Relaxed structures: Fe2Co2PtNi7

The amount of Cu in Fe2Co2PtNi7 was varied, by putting it in place of one Ni atom (site 4 of 7) in cells of 24 and 12 atoms. In each cell the atoms and the lattice relaxed.

Cu substituting for Ni (site 4 of 7) in Fe2Co2PtNi7 (Pmm2), 14.3% Cu, spin-polarized, relaxed in PBEsol (Quantum ESPRESSO) (doubtful):
12
Lattice="0 -3.527 0 -3.5579 0 0 0 0 -10.5707" pbc="T T T"
Ni 0 -1.764 -8.924
Ni -1.779 0 -8.888
Co -1.779 -1.764 -7.076
Pt 0 0 -7.058
Co 0 -1.764 -5.187
Cu -1.779 0 -5.205
Ni -1.779 -1.764 -3.454
Fe 0 0 -3.472
Ni -1.779 0 -1.757
Ni 0 -1.764 -1.749
Ni -1.779 -1.764 -0.055
Fe 0 0 -0.029
